Relaxed structures from a DFT study of N on O's site in SrTiO3 (Pm-3m)

They can include metastable forms and reference structures, such as a clean host or a free molecule. Learned potentials proposed many of the starting structures, and made any amorphous part.

A periodic cell (NO77Sr26Ti26, atomic moments summing to 0.7 μB), relaxed in r2SCAN:
130
Lattice="11.72 3.9067 0 0 11.72 -3.9067 3.9067 0 11.72" pbc="T T T"
O 5.867 13.672 -3.906
O 3.901 9.817 -1.951
Ti 5.862 9.772 -1.95
Ti 9.763 9.763 -1.951
O 7.834 13.717 -1.955
O 1.972 7.819 -1.948
O 5.837 7.82 -1.948
Ti 1.948 9.763 -1.949
O 7.813 9.75 -1.947
O 11.717 9.78 -1.946
O 1.89 11.735 -1.946
O 5.904 11.723 -1.949
O 9.749 11.722 -1.941
O 11.722 13.645 -1.946
Ti 9.774 13.669 -1.95
O 2.044 1.95 -0.012
Sr 3.914 3.905 -0.005
Sr 7.806 3.911 -0.006
O 1.945 5.858 0.004
O 5.85 5.86 -0.002
O 9.681 5.862 -0.014
Sr 3.904 7.815 0.003
Sr 7.802 7.808 -0.005
Sr 11.718 7.823 -0.031
O 1.956 9.771 0.004
O 5.859 9.769 0.004
O 9.766 9.756 0.006
Sr 3.919 11.723 0.013
Sr 7.817 11.72 0.007
Sr 11.718 11.721 0.004
O 9.767 13.684 0.005
O 3.946 1.941 1.966
Ti 1.981 1.953 1.957
Ti 5.87 1.956 1.958
O 1.896 3.89 1.954
O 5.859 3.906 1.958
O 9.831 3.924 1.955
O 3.887 5.822 1.954
Ti 1.944 5.867 1.957
Ti 5.852 5.856 1.956
O 7.776 5.867 1.961
Ti 9.745 5.86 1.955
N 11.722 5.861 1.952
O 1.967 7.811 1.957
O 5.822 7.811 1.954
O 9.828 7.798 1.961
O 7.819 9.718 1.956
Ti 1.954 9.769 1.96
O 3.907 9.779 1.96
Ti 5.86 9.761 1.958
Ti 9.771 9.77 1.959
O 11.718 9.791 1.959
O 5.882 11.713 1.961
O 9.75 11.715 1.952
Ti 9.767 13.676 1.963
O 11.723 13.663 1.95
O 5.882 1.949 3.917
O 2.029 1.956 3.929
Sr 3.914 3.903 3.919
Sr 7.806 3.91 3.919
Sr 11.722 3.9 3.945
O 5.842 5.863 3.914
O 9.69 5.856 3.928
Sr 3.904 7.809 3.912
Sr 7.803 7.806 3.917
Sr 11.721 7.817 3.945
O 5.866 9.76 3.909
O 9.766 9.762 3.91
O 13.668 9.759 3.91
Sr 3.909 11.724 3.911
Sr 7.815 11.719 3.912
Sr 11.721 11.721 3.915
O 9.794 13.666 3.908
O 13.673 13.667 3.909
O 11.72 5.862 5.838
O 3.92 1.943 5.886
Ti 5.863 1.95 5.87
O 7.819 1.959 5.88
O 5.859 3.906 5.865
O 9.769 3.905 5.874
O 13.668 3.904 5.87
O 3.902 5.859 5.868
Ti 5.858 5.859 5.865
O 7.8 5.862 5.891
Ti 9.755 5.861 5.855
Ti 13.684 5.86 5.857
O 5.855 7.815 5.868
O 9.765 7.816 5.868
O 13.675 7.815 5.876
O 3.908 9.769 5.858
Ti 5.861 9.765 5.861
O 7.813 9.765 5.867
Ti 9.766 9.766 5.866
O 11.719 9.763 5.866
Ti 13.676 9.766 5.867
O 5.862 11.716 5.857
O 9.769 11.718 5.863
O 13.674 11.72 5.862
Ti 9.767 13.674 5.861
O 11.725 13.675 5.867
Ti 13.671 13.673 5.861
O 5.854 1.952 7.822
Sr 3.907 3.901 7.818
Sr 7.811 3.907 7.818
Sr 11.721 3.914 7.817
O 5.842 5.865 7.821
O 9.758 5.864 7.814
O 13.683 5.856 7.818
Sr 3.906 7.812 7.815
Sr 7.812 7.814 7.817
Sr 11.718 7.807 7.817
O 5.857 9.774 7.819
O 9.766 9.77 7.819
O 13.668 9.779 7.82
Sr 3.909 11.712 7.783
Sr 7.825 11.724 7.809
Sr 11.723 11.724 7.814
O 13.684 13.676 7.817
O 7.826 1.952 9.732
O 11.708 5.869 9.736
O 3.908 1.951 9.81
Ti 5.869 1.952 9.78
O 5.855 3.909 9.768
O 9.767 3.907 9.768
O 13.673 3.905 9.765
Ti 5.86 5.861 9.768
O 7.808 5.853 9.765
Ti 9.763 5.861 9.765
Ti 13.667 5.859 9.776
O 13.681 7.815 9.759

A periodic cell (NO77Sr26Ti26, charge +2, atomic moments summing to 0.7 μB), relaxed in r2SCAN:
130
Lattice="11.72 3.9067 0 0 11.72 -3.9067 3.9067 0 11.72" pbc="T T T"
O 0.014 5.971 -1.95
O 2.125 7.821 -1.962
Ti 1.962 9.595 -1.955
Ti 5.86 9.788 -1.952
Ti 9.755 9.76 -1.955
O 6.044 11.703 -1.96
O 7.813 13.777 -1.952
O 5.707 7.824 -1.93
O 7.812 9.625 -1.945
O 3.862 10.022 -1.95
O 9.65 11.704 -1.946
O 11.73 13.533 -1.95
Ti 9.795 13.665 -1.95
Sr 3.963 3.936 -0.057
O 1.937 9.946 -0.057
O 2.031 1.958 0.016
O 5.86 1.967 0.004
Sr 7.804 3.887 -0.021
O 5.862 5.839 0.009
O 9.781 5.833 0.012
O 1.959 5.859 -0.007
Sr 3.948 7.796 0.028
Sr 7.805 7.814 -0.009
Sr 11.701 7.826 -0.029
O 9.78 9.742 0.01
O 5.86 9.775 0.009
Sr 7.83 11.705 0.013
Sr 11.672 11.688 0.018
O 9.764 13.652 0.011
Sr 3.982 11.706 0.081
Ti 1.948 5.934 1.948
O 1.892 7.841 1.861
O 5.937 7.803 1.939
O 3.91 9.705 1.947
O 0.806 0.657 1.953
O 3.935 1.652 1.957
Ti 5.925 1.934 1.966
Ti 2.148 2.13 1.956
O 5.707 3.887 1.984
O 9.817 3.875 1.958
O 2.13 3.955 1.956
N 11.82 5.741 1.955
O 7.791 5.758 1.967
Ti 9.661 5.808 1.952
Ti 5.81 5.851 1.965
O 3.911 5.984 1.957
O 9.824 7.749 1.964
Ti 5.877 9.743 1.961
Ti 9.773 9.733 1.962
O 11.743 9.696 1.96
Ti 1.956 9.791 1.956
O 7.837 9.761 1.956
O 1.999 11.726 1.996
O 5.839 11.701 1.997
O 9.824 11.687 1.963
O 7.821 13.61 1.967
Ti 9.753 13.634 1.984
O 11.722 13.701 1.964
O 5.868 1.932 3.918
O 2.032 1.956 3.895
Sr 7.805 3.879 3.936
O 9.789 5.829 3.903
O 1.962 5.899 3.893
O 5.857 5.896 3.923
Sr 3.918 7.825 3.929
Sr 7.813 7.806 3.919
Sr 11.716 7.837 3.948
O 5.875 9.721 3.925
O 9.769 9.743 3.911
Sr 3.908 11.716 3.9
Sr 7.818 11.701 3.91
Sr 11.709 11.718 3.914
O 9.774 13.645 3.912
O 13.676 13.635 3.888
Sr 3.956 3.95 3.985
Sr 11.616 3.817 4.09
O 5.92 3.907 5.849
O 11.735 5.815 5.849
Ti 13.683 5.861 5.846
O 13.643 7.813 5.834
O 3.908 9.801 5.842
O 5.918 11.724 5.816
Ti 13.646 13.645 5.841
Ti 5.867 1.943 5.886
O 3.922 1.987 5.887
O 9.717 3.892 5.891
O 3.915 5.814 5.868
Ti 5.873 5.853 5.882
O 7.822 5.91 5.857
Ti 9.773 5.853 5.864
O 9.813 7.802 5.852
O 7.812 9.711 5.884
Ti 5.866 9.751 5.864
Ti 9.776 9.758 5.863
O 11.724 9.795 5.855
Ti 13.68 9.759 5.858
O 9.718 11.71 5.867
O 13.721 11.709 5.866
O 11.723 13.602 5.852
Ti 9.762 13.675 5.863
O 5.822 7.829 5.959
Sr 15.516 15.532 7.634
Sr 7.88 11.701 7.746
O 5.874 1.984 7.824
Sr 3.905 3.887 7.811
Sr 7.829 3.887 7.811
Sr 11.717 3.909 7.829
O 5.869 5.838 7.827
O 9.782 5.878 7.817
O 13.675 5.886 7.817
Sr 3.869 7.771 7.794
Sr 7.86 7.773 7.784
Sr 11.728 7.813 7.809
O 9.765 9.744 7.821
O 13.674 9.756 7.814
Sr 11.733 11.712 7.808
O 13.673 13.658 7.806
O 5.837 9.955 7.873
O 13.599 3.897 9.738
Ti 13.673 5.869 9.747
O 3.917 1.875 9.781
Ti 5.862 1.908 9.78
O 7.823 2.024 9.755
O 5.769 3.9 9.787
O 9.854 3.906 9.756
O 7.815 5.747 9.764
Ti 5.861 5.764 9.771
Ti 9.766 5.872 9.767
O 11.72 5.965 9.782
O 13.787 7.807 9.779

A periodic cell (NO35Sr12Ti12, charge -1), relaxed in r2SCAN:
60
Lattice="3.9067 7.8133 3.9067 3.9067 3.9067 -7.8133 -3.9067 7.8133 -3.9067" pbc="T T T"
Ti 1.909 13.653 -9.765
O 0.044 9.93 -9.629
Sr 0.046 7.793 -7.791
O 2.108 9.776 -7.792
Sr 0.034 11.711 -7.775
O 1.923 13.652 -7.782
O 0.047 9.629 -5.958
O 3.957 13.514 -5.954
N 3.95 5.714 -5.941
Ti 2.079 5.828 -5.868
O 2.106 7.819 -5.853
Ti 1.995 9.745 -5.851
Ti 1.99 13.661 -5.856
O 5.798 7.813 -5.83
Ti -1.918 9.757 -5.837
O 1.86 11.713 -5.821
O 2.165 15.618 -5.841
O 5.746 15.617 -5.822
O -0.003 6.01 -5.724
O 3.953 9.885 -5.739
Sr 0.044 3.902 -3.905
O 2.066 5.861 -3.872
Sr 0.05 7.808 -3.897
Sr 3.943 7.796 -3.91
O 1.904 9.744 -3.887
O -1.747 9.759 -3.896
O 6.017 9.766 -3.886
Sr 0.037 11.703 -3.887
Sr 3.948 11.707 -3.897
O 5.755 13.649 -3.896
O 2.102 13.673 -3.892
O 0.04 5.689 -2.029
Ti 1.978 5.85 -1.956
O 3.966 9.586 -2.041
O 0.039 13.529 -2.045
O 2.149 3.899 -1.933
Ti -1.93 5.865 -1.947
O -1.714 7.787 -1.943
O 1.857 7.796 -1.912
Ti 1.959 9.76 -1.939
Ti 5.875 9.758 -1.94
O 2.162 11.709 -1.944
O 5.707 11.7 -1.924
Ti 2.037 13.663 -1.949
O 1.84 15.627 -1.93
O 0.048 2.098 -1.792
O 3.955 5.996 -1.845
O 0.098 9.904 -1.811
Sr 0.037 3.923 0.02
O 1.891 5.841 0.019
Sr 0.035 7.805 0.003
Sr 3.944 7.805 0.012
O 2.142 9.771 0.03
O 5.788 9.754 0.025
Sr 0.024 11.711 0.006
O 1.869 13.648 0.025
Sr 0.043 15.591 -0.019
Ti 2.012 5.848 1.956
O 2.146 7.805 1.963
Ti 1.985 9.765 1.965

A periodic cell (NO77Sr26Ti26, charge -1), relaxed in r2SCAN:
130
Lattice="11.72 3.9067 0 0 11.72 -3.9067 3.9067 0 11.72" pbc="T T T"
O 3.924 9.625 -2.005
Ti 1.956 9.771 -1.952
Ti 5.866 9.76 -1.952
Ti 9.774 9.765 -1.953
O 2.117 11.696 -1.96
O 9.899 11.709 -1.96
O 7.837 13.536 -2.011
Ti 9.753 13.676 -1.955
O 1.846 7.804 -1.946
O 7.827 9.861 -1.899
O 5.773 11.7 -1.947
O 11.736 13.786 -1.902
O 2.078 1.95 -0.012
Sr 3.915 3.897 0.017
Sr 7.82 3.905 0.008
O 9.664 5.842 -0.011
O 1.894 5.854 0
O 5.918 5.862 -0.005
Sr 3.92 7.805 0.005
Sr 7.833 7.8 0.013
Sr 11.732 7.824 0.001
O 2.017 9.768 0.002
O 5.815 9.755 0.002
O 9.831 9.774 0.001
Sr 3.91 11.722 -0.007
Sr 7.82 11.715 -0.001
Sr 11.727 11.715 0.004
O 9.724 13.661 0.004
Ti 1.88 1.934 1.949
O 5.978 3.902 1.949
O 3.907 5.772 1.893
Ti 9.867 5.843 1.947
N 11.732 5.76 1.898
O 2.062 7.815 1.949
O 9.834 7.825 1.947
O 7.815 9.678 1.905
O 11.731 13.569 1.9
O 3.969 2.044 2.017
Ti 5.834 1.951 1.956
O 1.905 3.914 1.963
O 9.628 3.887 1.96
Ti 1.989 5.841 1.954
Ti 5.913 5.858 1.955
O 7.775 5.972 2.019
O 5.75 7.823 1.96
Ti 9.782 9.749 1.957
Ti 1.964 9.755 1.954
Ti 5.872 9.76 1.952
O 3.912 9.881 2.007
O 11.725 9.856 2.01
O 5.973 11.721 1.953
O 9.671 11.72 1.964
Ti 9.775 13.664 1.957
O 1.952 1.937 3.924
O 5.953 1.951 3.916
Sr 3.911 3.89 3.889
Sr 7.826 3.906 3.897
Sr 11.725 3.891 3.922
O 5.786 5.848 3.918
O 2.015 5.865 3.913
O 9.789 5.861 3.925
Sr 3.921 7.801 3.901
Sr 7.836 7.796 3.894
Sr 11.734 7.808 3.906
O 5.922 9.769 3.908
O 9.721 9.757 3.91
Sr 3.916 11.718 3.903
Sr 7.824 11.709 3.904
Sr 11.732 11.709 3.903
O 9.851 13.672 3.907
O 13.63 13.658 3.908
O 3.925 1.844 5.816
O 7.813 5.748 5.816
O 3.918 9.655 5.807
O 11.727 9.659 5.812
Ti 5.87 1.945 5.861
O 7.828 2.058 5.935
O 5.759 3.903 5.868
O 9.88 3.903 5.859
O 13.572 3.904 5.877
Ti 5.868 5.849 5.857
Ti 9.771 5.853 5.85
Ti 13.688 5.851 5.851
O 3.909 5.964 5.93
O 11.73 5.961 5.911
O 5.975 7.807 5.853
O 9.67 7.809 5.87
O 13.787 7.809 5.855
Ti 5.87 9.758 5.857
Ti 9.779 9.76 5.862
Ti 13.685 9.757 5.862
O 7.824 9.865 5.911
O 5.769 11.711 5.863
O 9.885 11.713 5.857
O 13.572 11.713 5.869
Ti 9.774 13.67 5.86
Ti 13.68 13.667 5.858
O 11.735 13.775 5.912
O 5.806 1.943 7.819
Sr 3.918 3.896 7.816
Sr 7.82 3.904 7.818
Sr 11.729 3.902 7.809
O 9.709 5.849 7.814
O 5.923 5.861 7.817
O 13.751 5.865 7.817
Sr 3.914 7.81 7.819
Sr 7.821 7.804 7.811
Sr 11.73 7.802 7.815
O 5.818 9.749 7.812
O 9.832 9.764 7.814
O 13.617 9.753 7.815
Sr 3.914 11.692 7.793
Sr 7.821 11.721 7.821
Sr 11.723 11.717 7.817
O 9.735 13.658 7.807
O 13.746 13.671 7.81
O 7.833 1.836 9.689
O 3.914 5.739 9.707
O 11.724 5.741 9.688
Ti 5.873 1.947 9.779
O 3.918 2.044 9.848
O 5.976 3.899 9.765
O 9.667 3.899 9.774
O 13.79 3.899 9.756
Ti 5.868 5.861 9.768
Ti 9.777 5.856 9.766
Ti 13.68 5.856 9.775
O 7.819 5.965 9.821
O 9.893 7.802 9.76
O 13.582 7.805 9.777

A periodic cell (NO35Sr12Ti12, charge +3, atomic moments summing to 1.5 μB), relaxed in r2SCAN:
60
Lattice="3.9067 7.8133 3.9067 3.9067 3.9067 -7.8133 -3.9067 7.8133 -3.9067" pbc="T T T"
O 1.739 11.797 -9.755
O 1.982 9.734 -7.789
Sr -0.015 11.683 -7.766
O 1.795 13.715 -7.838
Ti 1.709 5.657 -5.881
N 3.509 6.79 -5.916
O 2.551 7.656 -5.895
O 0.053 9.6 -5.851
Ti -1.971 9.744 -5.891
Ti 5.8 9.767 -5.902
Ti 1.957 9.916 -5.883
O 1.881 11.728 -5.866
O 5.862 11.757 -5.856
Ti 1.937 13.726 -5.883
O 3.868 13.684 -5.922
O 2.088 3.912 -5.849
O -0.052 5.918 -5.807
O 5.862 7.84 -5.849
O 3.905 9.864 -5.825
O 1.931 15.641 -5.826
O 3.894 17.523 -5.817
O 2.003 5.899 -3.969
Sr 3.862 11.717 -3.991
Sr 3.858 15.634 -3.964
O 1.948 1.973 -3.899
Sr -0.075 7.823 -3.885
O 1.954 9.706 -3.925
O -2.046 9.801 -3.875
O 5.877 9.787 -3.881
Sr -0.044 11.769 -3.938
O 1.976 13.666 -3.914
O 5.792 13.675 -3.869
Sr 4 7.946 -3.695
O -0.009 1.993 -1.964
O -1.958 3.932 -1.967
O 2.009 3.922 -1.98
Ti -1.981 5.882 -1.987
Ti 1.98 5.908 -2.017
O -0.019 5.951 -2.029
O 1.985 7.845 -1.95
O -0.027 9.723 -1.95
Ti 5.909 9.743 -1.96
Ti -1.817 9.8 -1.964
Ti 2.017 9.797 -1.975
O 1.905 11.729 -1.976
O -0.034 13.703 -1.998
Ti 1.835 13.677 -1.99
O 1.904 15.635 -1.959
O 3.894 5.897 -1.916
O 3.914 9.861 -1.949
Sr 0.082 4.042 -0.312
O 1.898 5.881 -0.017
Sr 0.044 7.821 -0.031
Sr 3.87 7.826 0.017
O 1.943 9.791 -0.012
Sr 0.021 11.745 -0.014
Sr 3.837 11.69 0.041
O 1.881 13.7 0
Ti 1.934 9.764 1.924
Sr 3.894 7.778 3.806

A periodic cell (NO35Sr12Ti12, atomic moments summing to 0.7 μB), relaxed in r2SCAN:
60
Lattice="3.9067 7.8133 3.9067 3.9067 3.9067 -7.8133 -3.9067 7.8133 -3.9067" pbc="T T T"
O -0.035 9.838 -9.784
Ti 1.93 9.763 -9.745
Ti 1.954 13.68 -9.738
O 1.904 9.896 -7.82
Sr -0.006 11.701 -7.763
Sr 3.898 11.721 -7.805
O 1.994 13.545 -7.805
Sr 3.886 15.627 -7.798
O 2.06 7.799 -5.99
O 1.998 15.632 -5.985
O -0.026 9.645 -5.871
O 3.871 9.88 -5.886
Ti 1.945 13.676 -5.852
N 3.873 5.808 -5.85
Ti 1.895 5.873 -5.838
Ti -1.967 9.774 -5.83
Ti 1.939 9.777 -5.841
Ti 5.833 9.778 -5.847
O 3.868 13.581 -5.845
Ti 5.842 13.675 -5.829
O 5.736 15.639 -5.752
O 1.904 3.938 -5.743
O 5.677 7.8 -5.747
O 1.817 11.717 -5.734
Sr -0.014 3.912 -3.891
O 1.829 6.002 -3.898
Sr -0.038 7.835 -3.883
Sr 3.873 7.84 -3.851
O 1.946 9.639 -3.919
O -1.933 9.899 -3.93
O 5.808 9.895 -3.917
Sr -0.02 11.734 -3.883
Sr 3.883 11.721 -3.886
Sr 7.77 11.698 -3.924
O 5.785 13.553 -3.927
O 1.879 13.799 -3.923
Sr 3.882 15.63 -3.894
O 1.928 17.468 -3.915
O 1.996 3.912 -2.088
O -1.973 7.843 -2.086
O 2.008 11.728 -2.087
O 3.866 5.941 -2.012
O 0.014 9.86 -1.969
O 3.822 13.783 -1.985
O -0.036 2.056 -1.936
O -0.05 5.811 -1.929
Ti 1.939 5.879 -1.948
O 3.897 9.721 -1.943
Ti 1.933 9.789 -1.925
Ti 5.849 9.764 -1.931
O -0.06 13.551 -1.936
Ti 1.922 13.685 -1.938
O 1.789 15.63 -1.851
O 1.867 7.823 -1.826
Sr -0.007 3.933 -0.024
O 1.939 5.733 -0.009
Sr 3.887 7.826 0.005
O 1.923 9.902 0
O 1.925 13.563 -0.005
O 2.017 7.816 1.814

A periodic cell (NO35Sr12Ti12, charge +2, atomic moments summing to 0.7 μB), relaxed in r2SCAN:
60
Lattice="3.9067 7.8133 3.9067 3.9067 3.9067 -7.8133 -3.9067 7.8133 -3.9067" pbc="T T T"
O 1.689 11.676 -9.787
O 2.15 5.851 -7.785
O -1.901 9.749 -7.838
O 1.944 9.755 -7.849
Sr 3.93 11.675 -7.779
O 2.044 13.559 -7.821
Sr 3.89 15.582 -7.791
Sr -0.01 11.653 -7.73
O 2.222 3.934 -5.871
Ti 1.805 5.869 -5.885
O 1.793 7.79 -5.898
Ti -1.973 9.727 -5.855
Ti 1.932 9.736 -5.874
O 3.89 9.716 -5.903
Ti 5.787 9.84 -5.86
O 5.813 11.686 -5.87
O 0.009 13.586 -5.867
Ti 1.937 13.657 -5.881
Ti 5.86 13.686 -5.854
O 1.889 15.591 -5.872
O 3.915 17.391 -5.918
N 4.514 6.878 -5.841
O 5.637 7.672 -5.847
O -0.012 9.829 -5.844
O 2.003 11.687 -5.834
O 3.945 13.705 -5.77
O 2.073 5.884 -3.968
Sr 0.019 7.778 -3.97
Sr 0.012 11.681 -3.962
O -1.962 9.68 -3.91
O 1.99 9.719 -3.904
O 5.827 9.733 -3.93
Sr 3.838 11.696 -3.932
O 1.925 13.627 -3.898
Sr 3.845 15.631 -3.922
Sr 3.847 7.916 -3.712
O -1.861 3.881 -1.989
O 1.86 3.895 -1.991
Ti -1.989 5.813 -1.995
Ti 1.958 5.839 -1.961
O 0.001 5.974 -2.004
Ti -1.791 9.539 -1.968
O 0.055 9.702 -2
O 1.918 11.691 -1.952
O 3.926 13.515 -1.983
Ti 1.858 13.618 -1.98
O 1.996 15.569 -1.987
O 2.051 7.799 -1.903
Ti 1.984 9.756 -1.932
Ti 5.897 9.794 -1.949
O 3.944 9.869 -1.923
O -0.056 13.566 -1.943
Sr -0.07 4.007 -0.175
Sr -0.016 15.561 -0.081
O 1.954 5.785 0
Sr 3.928 7.803 -0.023
O 1.92 9.75 0.013
Sr 3.897 11.683 -0.001
O 1.966 13.654 -0.023
O 3.921 9.663 1.887

A periodic cell (NO35Sr12Ti12, charge +3, net moment 2 μB), relaxed in HSE06:
60
Lattice="3.9067 7.8133 3.9067 3.9067 3.9067 -7.8133 -3.9067 7.8133 -3.9067" pbc="T T T"
O 0.827 12.336 -9.727
O 1.956 9.877 -7.867
O 2.054 13.68 -7.866
O 2.006 5.849 -7.799
O -1.93 9.772 -7.8
Sr 3.962 11.702 -7.752
Sr 3.944 15.662 -7.75
Sr -0.114 11.606 -7.554
O 1.982 3.897 -5.871
Ti 1.776 5.848 -5.88
O -1.895 7.812 -5.87
O 2.025 7.769 -5.887
O 3.948 9.69 -5.894
Ti 1.955 9.779 -5.856
Ti 5.814 9.799 -5.884
O 2.045 11.709 -5.857
O 5.804 11.714 -5.859
O 0.037 13.598 -5.886
Ti 5.836 13.609 -5.867
Ti 1.951 13.703 -5.88
O 1.919 15.614 -5.868
O 3.931 17.514 -5.857
N 4.005 5.538 -5.819
Ti -2.006 9.717 -5.822
O 0.046 9.769 -5.825
O 3.956 13.75 -5.837
Sr 0.072 7.813 -3.988
Sr 0.06 11.786 -3.986
Sr 0.053 3.854 -3.905
O 1.965 5.851 -3.923
O -1.979 5.989 -3.855
Sr 3.913 7.857 -3.853
O 5.882 9.75 -3.927
O 2.014 9.775 -3.908
Sr 3.879 11.71 -3.919
O 1.972 13.656 -3.903
Sr 3.844 15.629 -3.892
O -1.922 9.729 -3.845
O -1.818 3.912 -1.96
Ti -1.927 5.679 -1.953
Ti 1.944 5.902 -1.961
O -0.034 6.075 -1.962
O 2.101 7.81 -1.962
O 0.064 9.541 -1.977
Ti -1.646 9.966 -1.956
O -1.82 11.731 -1.984
O 0.01 13.736 -1.983
Ti 1.871 13.657 -1.971
O 1.88 3.912 -1.919
Ti 2.082 9.769 -1.948
O 3.93 9.818 -1.944
Ti 5.934 9.802 -1.948
O 1.884 11.722 -1.901
O 3.895 13.635 -1.947
Sr 0.02 3.92 -0.031
O 1.961 5.875 -0.011
Sr 3.949 7.812 -0.042
O 1.977 9.759 0.019
O 3.927 9.698 1.974
Sr 3.814 7.715 3.702

A periodic cell (NO35Sr12Ti12, charge +2, net moment 1 μB), relaxed in HSE06:
60
Lattice="3.9067 7.8133 3.9067 3.9067 3.9067 -7.8133 -3.9067 7.8133 -3.9067" pbc="T T T"
O 0.789 12.434 -9.742
O 1.975 9.887 -7.87
O 1.983 5.853 -7.801
O 2.057 13.711 -7.817
Sr 3.935 15.64 -7.775
Sr -0.112 11.623 -7.629
O 2 3.885 -5.872
Ti 1.847 5.826 -5.881
O -1.859 7.814 -5.875
O 1.978 7.782 -5.893
O 3.944 9.664 -5.876
O 0.047 9.798 -5.866
Ti 1.962 9.775 -5.869
O 2.07 11.712 -5.854
O 0.034 13.57 -5.869
Ti 5.843 13.594 -5.865
Ti 1.956 13.689 -5.901
N 4.01 5.776 -5.845
Ti -1.989 9.715 -5.826
O 5.777 11.714 -5.837
O 3.956 13.776 -5.832
O 1.886 15.614 -5.834
O 3.93 17.468 -5.839
Sr 0.074 7.803 -3.989
Sr 0.059 11.761 -3.973
O 1.957 1.964 -3.898
O 1.975 5.853 -3.916
Sr 3.918 7.84 -3.875
O 5.888 9.734 -3.916
O -1.866 9.764 -3.89
O 1.978 9.778 -3.908
Sr 3.885 11.7 -3.908
O 1.984 13.644 -3.883
Sr 3.862 15.607 -3.886
O -1.985 6.002 -3.841
O -1.787 3.908 -1.966
Ti -1.927 5.673 -1.958
Ti 1.946 5.879 -1.968
O -0.028 6.084 -1.968
O 2.121 7.806 -1.968
Ti 2.034 9.741 -1.955
O 3.912 9.84 -1.96
Ti -1.745 9.935 -1.965
O -1.76 11.754 -1.988
Ti 1.907 13.652 -1.98
O 0.012 13.782 -1.983
O 1.859 3.922 -1.936
O 0.034 9.495 -1.947
Ti 5.916 9.775 -1.947
O 1.839 11.714 -1.885
O 3.895 13.587 -1.922
Sr 0.037 3.899 -0.009
O 1.948 5.883 -0.007
Sr 3.948 7.802 -0.037
O 1.982 9.738 0.022
Sr 3.954 11.661 -0.019
Sr 0.055 7.79 0.052
Ti 1.938 5.867 1.931
O 3.928 9.669 1.99
Sr 3.82 7.716 3.759

A periodic cell (NO35Sr12Ti12, charge +1, net moment 2 μB), relaxed in HSE06:
60
Lattice="3.9067 7.8133 3.9067 3.9067 3.9067 -7.8133 -3.9067 7.8133 -3.9067" pbc="T T T"
O 0.003 9.754 -9.758
O 1.925 11.739 -9.76
O 1.959 5.862 -7.8
O -1.943 9.774 -7.805
O 1.959 9.763 -7.813
Sr 0.003 11.667 -7.754
O 1.936 13.681 -7.826
Sr 3.923 15.635 -7.786
O 1.994 3.927 -5.864
Ti 1.813 5.862 -5.867
N 3.907 5.861 -5.864
O 1.981 7.795 -5.858
O 5.822 7.794 -5.865
Ti -1.97 9.759 -5.855
Ti 1.957 9.762 -5.855
O 3.905 9.778 -5.857
Ti 5.837 9.758 -5.863
O 1.947 11.714 -5.865
Ti 1.952 13.676 -5.856
O 3.907 13.675 -5.866
O 1.948 15.632 -5.854
O -0.001 9.747 -5.84
O 0.003 13.667 -5.85
Sr -0.009 3.895 -3.884
O 1.989 5.86 -3.928
Sr 0.001 7.814 -3.906
Sr 3.918 7.862 -3.854
O -1.977 9.759 -3.885
O 1.974 9.769 -3.903
O 5.866 9.762 -3.907
Sr 0.011 11.732 -3.928
Sr 3.891 11.713 -3.933
O 1.951 13.666 -3.911
Sr 3.886 15.641 -3.925
O -0.002 1.959 -1.951
O -1.944 3.914 -1.956
Ti -1.956 5.865 -1.958
O 0.002 5.881 -1.983
Ti 1.971 5.869 -1.957
O 1.986 7.82 -1.957
O 0.043 9.762 -1.952
O 3.929 9.795 -1.952
O -0.021 13.649 -1.966
Ti 1.903 13.665 -1.956
O 1.923 15.62 -1.958
O 1.953 3.907 -1.949
Ti -1.812 9.765 -1.945
Ti 2.005 9.776 -1.95
Ti 5.884 9.776 -1.949
O 1.953 11.72 -1.949
O 3.865 13.677 -1.941
Sr -0.002 3.961 -0.059
Sr -0.01 15.578 -0.052
O 1.933 5.862 -0.009
Sr 0.021 7.8 0.02
Sr 3.907 7.814 0.001
O 1.969 9.766 0.006
O 1.922 13.681 -0.003
O 1.958 7.809 1.957
Ti 1.955 9.765 1.951

A periodic cell (NO35Sr12Ti12, net moment 1 μB), relaxed in HSE06:
60
Lattice="3.9067 7.8133 3.9067 3.9067 3.9067 -7.8133 -3.9067 7.8133 -3.9067" pbc="T T T"
Ti 1.943 9.761 -9.767
O 1.887 11.738 -9.755
O 1.968 9.758 -7.813
Sr -0.005 11.708 -7.783
O 2.009 13.682 -7.798
O 2.02 3.929 -5.873
Ti 1.934 5.864 -5.864
N 3.907 5.864 -5.873
O 2.012 7.796 -5.851
O 5.802 7.791 -5.869
O 0.014 9.729 -5.898
Ti 1.963 9.774 -5.859
O 3.907 9.788 -5.853
O 1.946 11.713 -5.862
Ti 1.957 13.676 -5.873
O 3.908 13.678 -5.874
Ti -1.95 9.761 -5.845
Ti 5.858 13.673 -5.847
O 1.936 15.631 -5.841
O 3.907 17.551 -5.838
O 1.933 1.977 -3.904
Sr -0.003 3.903 -3.9
O -1.978 5.884 -3.905
O 1.88 5.853 -3.892
Sr 0.003 7.813 -3.907
Sr 3.908 7.829 -3.878
O -1.85 9.753 -3.92
O 1.95 9.764 -3.907
O 5.875 9.755 -3.906
Sr 0.003 11.725 -3.914
Sr 3.901 11.722 -3.912
O 1.943 13.659 -3.913
O 5.777 13.688 -3.921
Sr 3.898 15.624 -3.91
O -1.936 3.915 -1.971
O 3.905 5.848 -1.982
Ti 1.951 5.867 -1.967
Ti -1.932 9.764 -1.951
O 3.931 9.815 -1.971
O -0.023 13.635 -1.963
Ti 1.954 13.668 -1.96
O 1.916 15.623 -1.978
O 0.003 1.959 -1.894
O 1.95 3.907 -1.942
O -0.013 5.907 -1.942
O 2 7.818 -1.949
O 0.043 9.753 -1.926
Ti 1.954 9.773 -1.945
Ti 5.864 9.764 -1.946
O 1.949 11.72 -1.942
O 3.865 13.678 -1.949
Sr 0.004 3.924 -0.032
O 1.946 5.859 -0.001
Sr 0.009 7.817 0.005
Sr 3.907 7.813 0
O 1.995 9.76 0.009
Sr 0.007 11.719 0.006
Sr 0.002 15.61 -0.029
Ti 1.949 5.864 1.948
O 1.964 7.81 1.958
